Relaxed structures: BaSrHg2Sb2

Hydrostatic pressure was applied to BaSrHg2Sb2. The atoms and the lattice relaxed at each pressure.

BaSrHg2Sb2 (P-3m1), unstable to distortion according to a learned potential, relaxed in r2SCAN (VASP):
{"group": "P-3m1", "cell": {"a": 5.199, "c": 8.256}, "sites": [["Ba", "1a", 0, 0, 0], ["Hg", "2d", "1/3", "2/3", 0.3206], ["Sb", "2d", "1/3", "2/3", 0.7422], ["Sr", "1b", 0, 0, 0.5]]}

BaSrHg2Sb2 (P-3m1), unstable to distortion according to a learned potential, relaxed in PBEsol (VASP):
{"group": "P-3m1", "cell": {"a": 5.15, "c": 7.972}, "sites": [["Ba", "1a", 0, 0, 0], ["Hg", "2d", "1/3", "2/3", 0.3187], ["Sb", "2d", "1/3", "2/3", 0.7416], ["Sr", "1b", 0, 0, 0.5]]}

BaSrHg2Sb2 (P-3m1), unstable to distortion according to a learned potential, relaxed in SOGGA (VASP):
{"group": "P-3m1", "cell": {"a": 5.132, "c": 7.871}, "sites": [["Ba", "1a", 0, 0, 0], ["Hg", "2d", "1/3", "2/3", 0.3172], ["Sb", "2d", "1/3", "2/3", 0.7407], ["Sr", "1b", 0, 0, 0.5]]}

BaSrHg2Sb2 (P-3m1), at 2 GPa, relaxed in r2SCAN (VASP):
{"group": "P-3m1", "cell": {"a": 5.143, "c": 7.995}, "sites": [["Ba", "1a", 0, 0, 0], ["Hg", "2d", "1/3", "2/3", 0.3171], ["Sb", "2d", "1/3", "2/3", 0.7441], ["Sr", "1b", 0, 0, 0.5]]}

BaSrHg2Sb2 (P-3m1), at 2 GPa, relaxed in PBEsol (VASP):
{"group": "P-3m1", "cell": {"a": 5.1, "c": 7.725}, "sites": [["Ba", "1a", 0, 0, 0], ["Hg", "2d", "1/3", "2/3", 0.314], ["Sb", "2d", "1/3", "2/3", 0.7442], ["Sr", "1b", 0, 0, 0.5]]}

BaSrHg2Sb2 (P-3m1), at 2 GPa, relaxed in SOGGA (VASP):
{"group": "P-3m1", "cell": {"a": 5.082, "c": 7.628}, "sites": [["Ba", "1a", 0, 0, 0], ["Hg", "2d", "1/3", "2/3", 0.3121], ["Sb", "2d", "1/3", "2/3", 0.7436], ["Sr", "1b", 0, 0, 0.5]]}

BaSrHg2Sb2 (P-3m1), at 4 GPa, relaxed in r2SCAN (VASP):
{"group": "P-3m1", "cell": {"a": 5.1, "c": 7.782}, "sites": [["Ba", "1a", 0, 0, 0], ["Hg", "2d", "1/3", "2/3", 0.3139], ["Sb", "2d", "1/3", "2/3", 0.7456], ["Sr", "1b", 0, 0, 0.5]]}

BaSrHg2Sb2 (P-3m1), at 4 GPa, relaxed in PBEsol (VASP):
{"group": "P-3m1", "cell": {"a": 5.059, "c": 7.517}, "sites": [["Ba", "1a", 0, 0, 0], ["Hg", "2d", "1/3", "2/3", 0.31], ["Sb", "2d", "1/3", "2/3", 0.7463], ["Sr", "1b", 0, 0, 0.5]]}

BaSrHg2Sb2 (P-3m1), at 4 GPa, relaxed in SOGGA (VASP):
{"group": "P-3m1", "cell": {"a": 5.043, "c": 7.428}, "sites": [["Ba", "1a", 0, 0, 0], ["Hg", "2d", "1/3", "2/3", 0.3077], ["Sb", "2d", "1/3", "2/3", 0.7458], ["Sr", "1b", 0, 0, 0.5]]}

BaSrHg2Sb2 (P-3m1), at 6 GPa, relaxed in r2SCAN (VASP):
{"group": "P-3m1", "cell": {"a": 5.063, "c": 7.602}, "sites": [["Ba", "1a", 0, 0, 0], ["Hg", "2d", "1/3", "2/3", 0.3109], ["Sb", "2d", "1/3", "2/3", 0.7471], ["Sr", "1b", 0, 0, 0.5]]}

BaSrHg2Sb2 (P-3m1), at 6 GPa, relaxed in PBEsol (VASP):
{"group": "P-3m1", "cell": {"a": 5.026, "c": 7.34}, "sites": [["Ba", "1a", 0, 0, 0], ["Hg", "2d", "1/3", "2/3", 0.3062], ["Sb", "2d", "1/3", "2/3", 0.7481], ["Sr", "1b", 0, 0, 0.5]]}

BaSrHg2Sb2 (P-3m1), at 6 GPa, relaxed in SOGGA (VASP):
{"group": "P-3m1", "cell": {"a": 5.011, "c": 7.252}, "sites": [["Ba", "1a", 0, 0, 0], ["Hg", "2d", "1/3", "2/3", 0.3035], ["Sb", "2d", "1/3", "2/3", 0.7477], ["Sr", "1b", 0, 0, 0.5]]}
